Relaxed structures: ScIn4GaN6

One point defect at a time was put into ScIn4GaN6: In vacancy (site 1 of 4); In vacancy (site 3 of 4); Sc-on-In antisite (site 3 of 4). The perfect cell has 36 atoms. Its lattice was held, and the atoms relaxed.

ScIn4GaN6 (Cm), relaxed in HSE06 (our DFT code):
{"group": "Cm", "cell": {"a": 12.671, "b": 3.467, "c": 8.215, "beta": 104.62}, "sites": [["Ga", "2a", 0.388, 0.5, 0.7766], ["In", "2a", 0.0536, 0.5, 0.1058], ["In", "2a", 0.1088, 0.5, 0.7264], ["In", "2a", 0.2265, 0, 0.4497], ["In", "2a", 0.4438, 0.5, 0.3916], ["N", "2a", 0.0068, 0, 0.66], ["N", "2a", 0.0724, 0, 0.2651], ["N", "2a", 0.1874, 0.5, 0.9884], ["N", "2a", 0.2456, 0.5, 0.6097], ["N", "2a", 0.3475, 0, 0.3077], ["N", "2a", 0.4007, 0, 0.91], ["Sc", "2a", 0.2789, 0, 0.049]]}

ScIn4GaN6 (Cm), relaxed in SG4 (VASP):
{"group": "Cm", "cell": {"a": 12.662, "b": 3.463, "c": 8.211, "beta": 104.66}, "sites": [["Ga", "2a", 0.388, 0.5, 0.7773], ["In", "2a", 0.0534, 0.5, 0.1053], ["In", "2a", 0.1088, 0.5, 0.7263], ["In", "2a", 0.2267, 0, 0.4499], ["In", "2a", 0.4437, 0.5, 0.3917], ["N", "2a", 0.0062, 0, 0.6606], ["N", "2a", 0.0725, 0, 0.2654], ["N", "2a", 0.1879, 0.5, 0.9888], ["N", "2a", 0.2461, 0.5, 0.6108], ["N", "2a", 0.3471, 0, 0.3064], ["N", "2a", 0.4004, 0, 0.9091], ["Sc", "2a", 0.2791, 0, 0.0483]]}

A neutral In vacancy (site 1 of 4) in ScIn4GaN6 (Cm), 36-atom cell, spin-polarized, relaxed in HSE06 (our DFT code):
35
Lattice="-6.3357 -5.2011 -0.006 6.3357 -5.2011 0.006 -2.0813 0 7.9472" pbc="T T T"
Sc 3.42 -6.897 0.375
Sc -2.919 -5.201 0.411
Sc 3.42 -3.505 0.375
In 0.55 -5.201 0.729
In 0.454 -8.668 0.866
In 0.454 -1.734 0.866
N 0.372 -6.903 2.085
N -5.986 -5.201 2.125
N 0.372 -3.499 2.085
N -2.554 -8.651 2.453
N -2.615 -5.201 2.467
N -2.554 -1.751 2.453
In -1.512 -6.902 3.056
In 4.785 -5.201 3.141
In -1.512 -3.5 3.056
In 1.931 -6.975 3.54
In 1.931 -3.427 3.54
In -4.432 -5.201 3.6
N 2.157 -5.201 4.721
N -4.525 -6.945 4.856
N -4.525 -3.457 4.856
N -1.449 -7.116 5.185
N -1.449 -3.286 5.185
N -7.584 -5.201 5.265
In -0.119 -8.659 5.822
In -0.119 -1.743 5.822
Ga -3.105 -6.933 6.213
Ga 3.364 -5.201 6.248
Ga -3.105 -3.469 6.213
N -3.135 -8.672 7.248
N -3.176 -5.201 7.228
N -3.135 -1.73 7.248
N -6.025 -6.927 7.879
N 0.392 -5.201 7.898
N -6.025 -3.475 7.879

A neutral In vacancy (site 1 of 4) in ScIn4GaN6 (Cm), 36-atom cell, spin-polarized, relaxed in PBEsol (our DFT code):
35
Lattice="-6.3344 -5.1936 -0.0011 6.3344 -5.1936 0.0011 -2.087 0 7.9452" pbc="T T T"
Sc 3.435 -6.921 0.361
Sc -2.917 -5.194 0.401
Sc 3.435 -3.466 0.361
In 0.504 -5.194 0.739
In 0.45 -8.655 0.864
In 0.45 -1.732 0.864
N 0.362 -6.894 2.087
N -5.999 -5.194 2.129
N 0.362 -3.493 2.087
N -2.566 -8.634 2.428
N -2.618 -5.194 2.448
N -2.566 -1.753 2.428
In -1.518 -6.888 3.094
In 4.766 -5.194 3.14
In -1.518 -3.499 3.094
In 1.922 -6.946 3.554
In -4.433 -5.194 3.594
In 1.922 -3.441 3.554
N 2.145 -5.194 4.729
N -4.517 -6.932 4.857
N -4.517 -3.456 4.857
N -1.421 -7.068 5.202
N -1.421 -3.319 5.202
N -7.583 -5.194 5.272
In -0.122 -8.624 5.807
In -0.122 -1.764 5.807
Ga -3.075 -6.92 6.192
Ga 3.348 -5.194 6.23
Ga -3.075 -3.467 6.192
N -3.145 -8.657 7.241
N -3.19 -5.194 7.221
N -3.145 -1.73 7.241
N -6.03 -6.917 7.881
N 0.367 -5.194 7.924
N -6.03 -3.471 7.881

A neutral In vacancy (site 1 of 4) in ScIn4GaN6 (Cm), 36-atom cell, spin-polarized, relaxed in r2SCAN (our DFT code):
35
Lattice="-6.347 -5.2067 -0.0076 6.347 -5.2067 0.0076 -2.0831 0 7.9652" pbc="T T T"
Sc 3.432 -6.914 0.37
Sc -2.923 -5.207 0.406
Sc 3.432 -3.5 0.37
In 0.541 -5.207 0.725
In 0.452 -8.678 0.868
In 0.452 -1.736 0.868
N 0.374 -6.907 2.089
N -6 -5.207 2.132
N 0.374 -3.506 2.089
N -2.563 -8.659 2.45
N -2.621 -5.207 2.463
N -2.563 -1.754 2.45
In -1.514 -6.907 3.074
In -1.514 -3.507 3.074
In 4.789 -5.207 3.156
In 1.931 -6.975 3.559
In -4.438 -5.207 3.608
In 1.931 -3.438 3.559
N 2.155 -5.207 4.749
N -4.525 -6.952 4.872
N -4.525 -3.462 4.872
N -1.443 -7.107 5.205
N -1.443 -3.306 5.205
N -7.598 -5.207 5.282
In -0.118 -8.659 5.835
In -0.118 -1.755 5.835
Ga -3.098 -6.938 6.22
Ga -3.098 -3.475 6.22
Ga 3.367 -5.207 6.26
N -3.182 -5.207 7.236
N -3.139 -8.679 7.256
N -3.139 -1.734 7.256
N -6.034 -6.935 7.898
N 0.392 -5.207 7.905
N -6.034 -3.478 7.898

A neutral In vacancy (site 3 of 4) in ScIn4GaN6 (Cm), 36-atom cell, spin-polarized, relaxed in HSE06 (our DFT code):
35
Lattice="-6.3357 -5.2011 -0.006 6.3357 -5.2011 0.006 -2.0813 0 7.9472" pbc="T T T"
Sc 3.417 -6.915 0.387
Sc -2.941 -5.201 0.397
Sc 3.417 -3.487 0.387
In 0.426 -8.619 0.825
In 0.441 -5.201 0.838
In 0.426 -1.784 0.825
N -5.769 -5.201 1.977
N 0.388 -6.918 2.121
N 0.388 -3.485 2.121
N -2.591 -8.592 2.398
N -2.591 -1.81 2.398
N -2.562 -5.201 2.455
In -1.498 -6.95 3.118
In -1.498 -3.452 3.118
In 1.995 -6.897 3.571
In -4.382 -5.201 3.608
In 1.995 -3.505 3.571
N -4.494 -6.953 4.833
N -4.494 -3.45 4.833
N 1.829 -5.201 4.865
N -1.307 -6.927 5.248
N -1.307 -3.476 5.248
N -7.607 -5.201 5.475
In -0.119 -8.624 5.752
In -0.154 -5.201 5.766
In -0.119 -1.778 5.752
Ga -3.054 -6.932 6.173
Ga 3.242 -5.201 6.207
Ga -3.054 -3.47 6.173
N -3.175 -8.656 7.228
N -3.182 -5.201 7.233
N -3.175 -1.746 7.228
N -6.037 -6.946 7.839
N 0.286 -5.201 7.836
N -6.037 -3.456 7.839

A neutral In vacancy (site 3 of 4) in ScIn4GaN6 (Cm), 36-atom cell, spin-polarized, relaxed in PBEsol (our DFT code):
35
Lattice="-6.3344 -5.1936 -0.0011 6.3344 -5.1936 0.0011 -2.087 0 7.9452" pbc="T T T"
Sc 3.424 -6.906 0.377
Sc -2.955 -5.194 0.404
Sc 3.424 -3.481 0.377
In 0.425 -8.616 0.83
In 0.439 -5.194 0.833
In 0.425 -1.772 0.83
N -5.771 -5.194 1.979
N 0.39 -6.906 2.126
N 0.39 -3.481 2.126
N -2.592 -8.57 2.39
N -2.592 -1.817 2.39
N -2.562 -5.194 2.455
In -1.497 -6.941 3.128
In -1.497 -3.446 3.128
In 2.003 -6.889 3.571
In -4.402 -5.194 3.601
In 2.003 -3.498 3.571
N -4.498 -6.942 4.842
N -4.498 -3.445 4.842
N 1.832 -5.194 4.868
N -1.316 -6.913 5.259
N -1.316 -3.475 5.259
N -7.624 -5.194 5.432
In -0.14 -8.635 5.739
In -0.14 -1.752 5.739
In -0.148 -5.194 5.767
Ga -3.062 -6.917 6.181
Ga 3.268 -5.194 6.193
Ga -3.062 -3.47 6.181
N -3.179 -8.642 7.222
N -3.203 -5.194 7.24
N -3.179 -1.745 7.222
N -6.036 -6.943 7.84
N 0.288 -5.194 7.843
N -6.036 -3.444 7.84

A neutral In vacancy (site 3 of 4) in ScIn4GaN6 (Cm), 36-atom cell, spin-polarized, relaxed in r2SCAN (our DFT code):
35
Lattice="-6.347 -5.2067 -0.0076 6.347 -5.2067 0.0076 -2.0831 0 7.9652" pbc="T T T"
Sc 3.424 -6.925 0.386
Sc -2.952 -5.207 0.396
Sc 3.424 -3.489 0.386
In 0.418 -8.632 0.831
In 0.439 -5.207 0.837
In 0.418 -1.782 0.831
N -5.787 -5.207 1.988
N 0.396 -6.923 2.131
N 0.396 -3.49 2.131
N -2.583 -8.604 2.398
N -2.583 -1.81 2.398
N -2.567 -5.207 2.458
In -1.496 -6.958 3.131
In -1.496 -3.456 3.131
In 2.012 -6.903 3.58
In -4.396 -5.207 3.615
In 2.012 -3.51 3.58
N -4.496 -6.962 4.85
N -4.496 -3.451 4.85
N 1.84 -5.207 4.883
N -1.315 -6.931 5.267
N -1.315 -3.482 5.267
N -7.63 -5.207 5.465
In -0.124 -8.64 5.76
In -0.149 -5.207 5.78
In -0.124 -1.773 5.76
Ga -3.059 -6.938 6.189
Ga 3.259 -5.207 6.218
Ga -3.059 -3.475 6.189
N -3.18 -8.666 7.236
N -3.192 -5.207 7.246
N -3.18 -1.748 7.236
N -6.05 -6.954 7.856
N 0.291 -5.207 7.858
N -6.05 -3.46 7.856

A neutral Sc-on-In antisite (site 3 of 4) in ScIn4GaN6 (Cm), 36-atom cell, relaxed in HSE06 (our DFT code):
36
Lattice="-6.3357 -5.2011 -0.006 6.3357 -5.2011 0.006 -2.0813 0 7.9472" pbc="T T T"
Sc 3.43 -6.935 0.399
Sc -2.906 -5.201 0.387
Sc 3.43 -3.467 0.399
In 0.461 -5.201 0.835
In 0.447 -8.679 0.851
In 0.447 -1.723 0.851
N 0.372 -6.933 2.105
N -6.03 -5.201 2.135
N 0.372 -3.469 2.105
N -2.577 -5.201 2.447
N -2.538 -8.71 2.451
N -2.538 -1.692 2.451
In -1.527 -6.94 3.108
Sc 4.798 -5.201 3.127
In -1.527 -3.462 3.108
In 1.947 -6.934 3.569
In -4.415 -5.201 3.567
In 1.947 -3.469 3.569
N -4.491 -6.938 4.839
N 1.854 -5.201 4.844
N -4.491 -3.464 4.839
N -1.285 -6.934 5.243
N -7.626 -5.201 5.209
N -1.285 -3.468 5.243
In -0.137 -8.674 5.774
In -0.125 -5.201 5.767
In -0.137 -1.729 5.774
Ga -3.034 -6.935 6.168
Ga 3.311 -5.201 6.177
Ga -3.034 -3.467 6.168
N -3.155 -8.667 7.231
N -3.155 -5.201 7.229
N -3.155 -1.735 7.231
N -6.027 -6.933 7.856
N 0.321 -5.201 7.852
N -6.027 -3.469 7.856

A neutral Sc-on-In antisite (site 3 of 4) in ScIn4GaN6 (Cm), 36-atom cell, relaxed in PBEsol (our DFT code):
36
Lattice="-6.3344 -5.1936 -0.0011 6.3344 -5.1936 0.0011 -2.087 0 7.9452" pbc="T T T"
Sc 3.432 -6.925 0.396
Sc -2.904 -5.194 0.385
Sc 3.432 -3.462 0.396
In 0.446 -8.669 0.847
In 0.461 -5.194 0.829
In 0.446 -1.718 0.847
N 0.371 -6.924 2.104
N -6.039 -5.194 2.143
N 0.371 -3.464 2.104
N -2.537 -8.702 2.445
N -2.582 -5.194 2.439
N -2.537 -1.685 2.445
In -1.527 -6.931 3.107
Sc 4.795 -5.194 3.121
In -1.527 -3.456 3.107
In 1.949 -6.923 3.565
In -4.417 -5.194 3.567
In 1.949 -3.464 3.565
N -4.492 -6.928 4.845
N 1.853 -5.194 4.846
N -4.492 -3.459 4.845
N -1.296 -6.924 5.245
N -7.637 -5.194 5.211
N -1.296 -3.463 5.245
In -0.14 -8.662 5.77
In -0.126 -5.194 5.763
In -0.14 -1.725 5.77
Ga -3.04 -6.925 6.173
Ga 3.306 -5.194 6.178
Ga -3.04 -3.463 6.173
N -3.166 -8.655 7.228
N -3.166 -5.194 7.226
N -3.166 -1.732 7.228
N -6.027 -6.923 7.86
N 0.321 -5.194 7.851
N -6.027 -3.464 7.86

A neutral Sc-on-In antisite (site 3 of 4) in ScIn4GaN6 (Cm), 36-atom cell, relaxed in r2SCAN (our DFT code):
36
Lattice="-6.347 -5.2067 -0.0076 6.347 -5.2067 0.0076 -2.0831 0 7.9652" pbc="T T T"
Sc 3.437 -6.943 0.399
Sc -2.91 -5.207 0.384
Sc 3.437 -3.47 0.399
In 0.46 -5.207 0.833
In 0.446 -8.69 0.851
In 0.446 -1.724 0.851
N 0.375 -6.941 2.112
N -6.043 -5.207 2.142
N 0.375 -3.473 2.112
N -2.581 -5.207 2.447
N -2.54 -8.721 2.452
N -2.54 -1.693 2.452
In -1.528 -6.948 3.116
Sc 4.807 -5.207 3.137
In -1.528 -3.465 3.116
In 1.954 -6.941 3.579
In -4.421 -5.207 3.575
In 1.954 -3.472 3.579
N -4.493 -6.945 4.856
N 1.864 -5.207 4.862
N -4.493 -3.468 4.856
N -7.646 -5.207 5.221
N -1.293 -6.941 5.258
N -1.293 -3.472 5.258
In -0.136 -8.684 5.788
In -0.123 -5.207 5.78
In -0.136 -1.73 5.788
Ga -3.039 -6.942 6.183
Ga 3.319 -5.207 6.193
Ga -3.039 -3.471 6.183
N -3.16 -8.677 7.24
N -3.16 -5.207 7.239
N -3.16 -1.737 7.24
N -6.035 -6.941 7.873
N 0.325 -5.207 7.87
N -6.035 -3.473 7.873

A neutral Sc-on-In antisite (site 3 of 4) in ScIn4GaN6 (Cm), 36-atom cell, relaxed in SG4 (VASP):
36
Lattice="-6.331 -5.195 -0.0039 6.331 -5.195 0.0039 -2.0824 0 7.9426" pbc="T T T"
Sc 3.431 -6.927 0.396
Sc -2.901 -5.195 0.382
Sc 3.431 -3.463 0.396
In 0.445 -8.671 0.847
In 0.46 -5.195 0.828
In 0.445 -1.719 0.847
N 0.373 -6.925 2.105
N -6.033 -5.195 2.141
N 0.373 -3.465 2.105
N -2.534 -8.704 2.443
N -2.578 -5.195 2.436
N -2.534 -1.686 2.443
In -1.526 -6.933 3.106
Sc 4.793 -5.195 3.124
In -1.526 -3.457 3.106
In 1.949 -6.926 3.567
In -4.412 -5.195 3.566
In 1.949 -3.465 3.567
N -4.486 -6.93 4.845
N 1.856 -5.195 4.848
N -4.486 -3.46 4.845
N -1.295 -6.926 5.245
N -7.633 -5.195 5.208
N -1.295 -3.464 5.245
In -0.14 -8.665 5.769
In -0.126 -5.195 5.761
In -0.14 -1.725 5.769
Ga -3.036 -6.927 6.17
Ga 3.307 -5.195 6.178
Ga -3.036 -3.463 6.17
N -3.159 -8.657 7.221
N -3.159 -5.195 7.219
N -3.159 -1.733 7.221
N 0.325 -5.195 7.849
N -6.02 -6.925 7.856
N -6.02 -3.465 7.856
